Relaxed structures: FePt2Ni

In FePt2Ni, every Ni atom was replaced by Mn, Co or Pd. Each began in the structure of FePt2Ni, and the atoms and the lattice relaxed within its symmetry.

FePt2Ni (Pmmm), spin-polarized, relaxed in PBEsol (VASP):
{"group": "Pmmm", "cell": {"a": 2.676, "b": 3.639, "c": 5.385}, "sites": [["Fe", "1a", 0, 0, 0], ["Ni", "1c", 0, 0, 0.5], ["Pt", "2t", 0.5, 0.5, 0.252]]}

FePt2Ni (Pmmm), spin-polarized, relaxed in rVV10 (our DFT code):
{"group": "Pmmm", "cell": {"a": 2.744, "b": 3.705, "c": 5.521}, "sites": [["Fe", "1a", 0, 0, 0], ["Ni", "1c", 0, 0, 0.5], ["Pt", "2t", 0.5, 0.5, 0.2519]]}

FePt2Ni (Pmmm), spin-polarized, relaxed in MS-B86bl (VASP):
{"group": "Pmmm", "cell": {"a": 2.69, "b": 3.644, "c": 5.427}, "sites": [["Fe", "1a", 0, 0, 0], ["Ni", "1c", 0, 0, 0.5], ["Pt", "2t", 0.5, 0.5, 0.2537]]}

FePt2Ni (Pmmm), spin-polarized, relaxed in r2SCAN (our DFT code):
{"group": "Pmmm", "cell": {"a": 2.721, "b": 3.632, "c": 5.477}, "sites": [["Fe", "1a", 0, 0, 0], ["Ni", "1c", 0, 0, 0.5], ["Pt", "2t", 0.5, 0.5, 0.2536]]}

FePt2Ni (Pmmm), spin-polarized, relaxed in HSE06 (our DFT code) (doubtful):
{"group": "Pmmm", "cell": {"a": 2.722, "b": 3.678, "c": 5.52}, "sites": [["Fe", "1a", 0, 0, 0], ["Ni", "1c", 0, 0, 0.5], ["Pt", "2t", 0.5, 0.5, 0.2529]]}

FePt2Ni (Pmmm), spin-polarized, relaxed in HISS (our DFT code):
{"group": "Pmmm", "cell": {"a": 2.716, "b": 3.688, "c": 5.543}, "sites": [["Fe", "1a", 0, 0, 0], ["Ni", "1c", 0, 0, 0.5], ["Pt", "2t", 0.5, 0.5, 0.2527]]}

FePt2Ni (Pmmm), spin-polarized, relaxed in vdW-DF-cx (SIESTA):
{"group": "Pmmm", "cell": {"a": 2.695, "b": 3.635, "c": 5.42}, "sites": [["Fe", "1a", 0, 0, 0], ["Ni", "1c", 0, 0, 0.5], ["Pt", "2t", 0.5, 0.5, 0.2521]]}

FePt2Mn (Pmmm), spin-polarized, not the ground state, relaxed in PBEsol (VASP):
{"group": "Pmmm", "cell": {"a": 2.742, "b": 3.685, "c": 5.443}, "sites": [["Fe", "1a", 0, 0, 0], ["Mn", "1c", 0, 0, 0.5], ["Pt", "2t", 0.5, 0.5, 0.2476]]}

FePt2Mn (Pmmm), spin-polarized, not the ground state, relaxed in rVV10 (our DFT code):
{"group": "Pmmm", "cell": {"a": 2.828, "b": 3.697, "c": 5.656}, "sites": [["Fe", "1a", 0, 0, 0], ["Mn", "1c", 0, 0, 0.5], ["Pt", "2t", 0.5, 0.5, 0.2471]]}

FePt2Mn (Pmmm), spin-polarized, not the ground state, relaxed in r2SCAN (our DFT code):
{"group": "Pmmm", "cell": {"a": 2.81, "b": 3.613, "c": 5.705}, "sites": [["Fe", "1a", 0, 0, 0], ["Mn", "1c", 0, 0, 0.5], ["Pt", "2t", 0.5, 0.5, 0.2451]]}

FePt2Mn (Pmmm), spin-polarized, not the ground state, relaxed in HSE06 (our DFT code) (doubtful: it relaxed to a cell whose proportions differ from the given one's by over 8%):
{"group": "Pmmm", "cell": {"a": 2.831, "b": 3.599, "c": 5.795}, "sites": [["Fe", "1a", 0, 0, 0], ["Mn", "1c", 0, 0, 0.5], ["Pt", "2t", 0.5, 0.5, 0.2443]]}

FePt2Mn (Pmmm), spin-polarized, not the ground state, relaxed in vdW-DF-cx (SIESTA):
{"group": "Pmmm", "cell": {"a": 2.783, "b": 3.628, "c": 5.56}, "sites": [["Fe", "1a", 0, 0, 0], ["Mn", "1c", 0, 0, 0.5], ["Pt", "2t", 0.5, 0.5, 0.2471]]}

FePt2Co (Pmmm), spin-polarized, relaxed in rVV10 (our DFT code) (doubtful):
{"group": "Pmmm", "cell": {"a": 2.735, "b": 3.766, "c": 5.483}, "sites": [["Co", "1c", 0, 0, 0.5], ["Fe", "1a", 0, 0, 0], ["Pt", "2t", 0.5, 0.5, 0.2524]]}

FePt2Co (Pmmm), spin-polarized, relaxed in r2SCAN (our DFT code) (doubtful):
{"group": "Pmmm", "cell": {"a": 2.713, "b": 3.708, "c": 5.432}, "sites": [["Co", "1c", 0, 0, 0.5], ["Fe", "1a", 0, 0, 0], ["Pt", "2t", 0.5, 0.5, 0.2522]]}

FePt2Co (Pmmm), spin-polarized, relaxed in HSE06 (our DFT code):
{"group": "Pmmm", "cell": {"a": 2.8, "b": 3.648, "c": 5.525}, "sites": [["Co", "1c", 0, 0, 0.5], ["Fe", "1a", 0, 0, 0], ["Pt", "2t", 0.5, 0.5, 0.2487]]}

FePt2Co (Pmmm), spin-polarized, relaxed in vdW-DF-cx (SIESTA):
{"group": "Pmmm", "cell": {"a": 2.689, "b": 3.698, "c": 5.385}, "sites": [["Co", "1c", 0, 0, 0.5], ["Fe", "1a", 0, 0, 0], ["Pt", "2t", 0.5, 0.5, 0.2529]]}

FePt2Pd (Pmmm), spin-polarized, unstable to distortion according to a learned potential, relaxed in rVV10 (our DFT code):
{"group": "Pmmm", "cell": {"a": 2.777, "b": 3.873, "c": 5.643}, "sites": [["Fe", "1a", 0, 0, 0], ["Pd", "1c", 0, 0, 0.5], ["Pt", "2t", 0.5, 0.5, 0.2408]]}

FePt2Pd (Pmmm), spin-polarized, unstable to distortion according to a learned potential, relaxed in MS-B86bl (VASP):
{"group": "Pmmm", "cell": {"a": 2.718, "b": 3.815, "c": 5.51}, "sites": [["Fe", "1a", 0, 0, 0], ["Pd", "1c", 0, 0, 0.5], ["Pt", "2t", 0.5, 0.5, 0.2429]]}

FePt2Pd (Pmmm), spin-polarized, unstable to distortion according to a learned potential, relaxed in r2SCAN (our DFT code):
{"group": "Pmmm", "cell": {"a": 2.753, "b": 3.781, "c": 5.595}, "sites": [["Fe", "1a", 0, 0, 0], ["Pd", "1c", 0, 0, 0.5], ["Pt", "2t", 0.5, 0.5, 0.241]]}

FePt2Pd (Pmmm), spin-polarized, unstable to distortion according to a learned potential, relaxed in HSE06 (our DFT code):
{"group": "Pmmm", "cell": {"a": 2.799, "b": 3.69, "c": 5.666}, "sites": [["Fe", "1a", 0, 0, 0], ["Pd", "1c", 0, 0, 0.5], ["Pt", "2t", 0.5, 0.5, 0.2399]]}

FePt2Pd (Pmmm), spin-polarized, unstable to distortion according to a learned potential, relaxed in HISS (our DFT code):
{"group": "Pmmm", "cell": {"a": 2.797, "b": 3.658, "c": 5.689}, "sites": [["Fe", "1a", 0, 0, 0], ["Pd", "1c", 0, 0, 0.5], ["Pt", "2t", 0.5, 0.5, 0.2389]]}

FePt2Pd (Pmmm), spin-polarized, unstable to distortion according to a learned potential, relaxed in vdW-DF-cx (SIESTA):
{"group": "Pmmm", "cell": {"a": 2.72, "b": 3.81, "c": 5.524}, "sites": [["Fe", "1a", 0, 0, 0], ["Pd", "1c", 0, 0, 0.5], ["Pt", "2t", 0.5, 0.5, 0.2416]]}

FePt2Pd (Pmmm), held on the lattice of FePt2Ni, spin-polarized, relaxed in rVV10 (our DFT code):
{"group": "Pmmm", "cell": {"a": 2.744, "b": 3.705, "c": 5.521}, "sites": [["Fe", "1a", 0, 0, 0], ["Pd", "1c", 0, 0, 0.5], ["Pt", "2t", 0.5, 0.5, 0.2405]]}

FePt2Pd (Pmmm), held on the lattice of FePt2Ni, spin-polarized, relaxed in r2SCAN (our DFT code):
{"group": "Pmmm", "cell": {"a": 2.721, "b": 3.632, "c": 5.477}, "sites": [["Fe", "1a", 0, 0, 0], ["Pd", "1c", 0, 0, 0.5], ["Pt", "2t", 0.5, 0.5, 0.2409]]}

FePt2Pd (Pmmm), held on the lattice of FePt2Ni, spin-polarized, relaxed in HSE06 (our DFT code) (doubtful):
{"group": "Pmmm", "cell": {"a": 2.722, "b": 3.678, "c": 5.52}, "sites": [["Fe", "1a", 0, 0, 0], ["Pd", "1c", 0, 0, 0.5], ["Pt", "2t", 0.5, 0.5, 0.2416]]}

FePt2Pd (Pmmm), held on the lattice of FePt2Ni, spin-polarized, relaxed in HISS (our DFT code) (doubtful):
{"group": "Pmmm", "cell": {"a": 2.716, "b": 3.688, "c": 5.543}, "sites": [["Fe", "1a", 0, 0, 0], ["Pd", "1c", 0, 0, 0.5], ["Pt", "2t", 0.5, 0.5, 0.2412]]}

FePt2Pd (Pmmm), held on the lattice of FePt2Ni, spin-polarized, relaxed in vdW-DF-cx (SIESTA):
{"group": "Pmmm", "cell": {"a": 2.695, "b": 3.634, "c": 5.421}, "sites": [["Fe", "1a", 0, 0, 0], ["Pd", "1c", 0, 0, 0.5], ["Pt", "2t", 0.5, 0.5, 0.2409]]}
